Relaxed structures: ScTeCl

A uniaxial stress strained a sheet of ScTeCl along a shortest lattice vector. Positive strain is tensile. The atoms and the rest of the lattice relaxed, so that the only stress is the imposed one.

A sheet of ScTeCl, -2% uniaxial strain along a shortest lattice vector, relaxed in r2SCAN (VASP) (doubtful):
6
Lattice="0 -6.288 0 4.3897 0 0 0 0 18.4995" pbc="T T F"
Cl 2.195 -4.649 6.285
Te 0 -1.474 7.943
Sc 2.195 -3.25 8.065
Sc 0 -0.106 10.434
Te 2.195 -4.618 10.556
Cl 0 -1.505 12.215

A sheet of ScTeCl, -2% uniaxial strain along a shortest lattice vector, relaxed in PBEsol (VASP):
6
Lattice="0 -6.1573 0 4.3024 0 0 0 0 18.4995" pbc="T T F"
Cl 2.151 -4.586 6.315
Te 0 -1.401 7.911
Sc 2.151 -3.192 8.082
Sc 0 -0.113 10.417
Te 2.151 -4.479 10.588
Cl 0 -1.507 12.184

A sheet of ScTeCl, -1% uniaxial strain along a shortest lattice vector, relaxed in r2SCAN (VASP) (doubtful):
6
Lattice="0 -6.2526 0 4.4345 0 0 0 0 18.4995" pbc="T T F"
Cl 2.217 -4.624 6.284
Te 0 -1.472 7.948
Sc 2.217 -3.225 8.064
Sc 0 -0.098 10.435
Te 2.217 -4.598 10.551
Cl 0 -1.498 12.216

A sheet of ScTeCl, -1% uniaxial strain along a shortest lattice vector, relaxed in PBEsol (VASP):
6
Lattice="0 -6.1211 0 4.3463 0 0 0 0 18.4995" pbc="T T F"
Cl 2.173 -4.56 6.312
Te 0 -1.398 7.917
Sc 2.173 -3.166 8.079
Sc 0 -0.106 10.42
Te 2.173 -4.458 10.582
Cl 0 -1.5 12.187

A sheet of ScTeCl, +1% uniaxial strain along a shortest lattice vector, relaxed in r2SCAN (VASP) (doubtful):
6
Lattice="0 -6.1655 0 4.5241 0 0 0 0 18.4995" pbc="T T F"
Cl 2.262 -4.563 6.274
Te 0 -1.461 7.961
Sc 2.262 -3.166 8.057
Sc 0 -0.084 10.443
Te 2.262 -4.543 10.539
Cl 0 -1.48 12.225

A sheet of ScTeCl, +1% uniaxial strain along a shortest lattice vector, relaxed in PBEsol (VASP):
6
Lattice="0 -6.028 0 4.4341 0 0 0 0 18.4995" pbc="T T F"
Cl 2.217 -4.493 6.292
Te 0 -1.385 7.931
Sc 2.217 -3.108 8.066
Sc 0 -0.094 10.433
Te 2.217 -4.399 10.568
Cl 0 -1.479 12.207

A sheet of ScTeCl, +2% uniaxial strain along a shortest lattice vector, relaxed in r2SCAN (VASP) (doubtful):
6
Lattice="0 -6.113 0 4.5689 0 0 0 0 18.4995" pbc="T T F"
Cl 2.284 -4.528 6.269
Te 0 -1.452 7.966
Sc 2.284 -3.132 8.051
Sc 0 -0.076 10.448
Te 2.284 -4.508 10.533
Cl 0 -1.471 12.231

A sheet of ScTeCl, +2% uniaxial strain along a shortest lattice vector, relaxed in PBEsol (VASP):
6
Lattice="0 -5.977 0 4.478 0 0 0 0 18.4995" pbc="T T F"
Cl 2.239 -4.458 6.284
Te 0 -1.376 7.938
Sc 2.239 -3.075 8.06
Sc 0 -0.087 10.44
Te 2.239 -4.365 10.562
Cl 0 -1.469 12.215

A sheet of ScTeCl, +2% uniaxial strain along a shortest lattice vector, other dimensions held, relaxed in r2SCAN (VASP) (doubtful):
6
Lattice="0 -6.2022 0 4.5689 0 0 0 0 18.4995" pbc="T T F"
Cl 2.284 -4.578 6.289
Te 0 -1.491 7.973
Sc 2.284 -3.175 8.066
Sc 0 -0.074 10.433
Te 2.284 -4.592 10.527
Cl 0 -1.477 12.21

A sheet of ScTeCl, +2% uniaxial strain along a shortest lattice vector, other dimensions held, relaxed in PBEsol (VASP):
6
Lattice="0 -6.0648 0 4.478 0 0 0 0 18.4995" pbc="T T F"
Cl 2.239 -4.512 6.317
Te 0 -1.413 7.94
Sc 2.239 -3.114 8.08
Sc 0 -0.082 10.42
Te 2.239 -4.446 10.56
Cl 0 -1.48 12.182
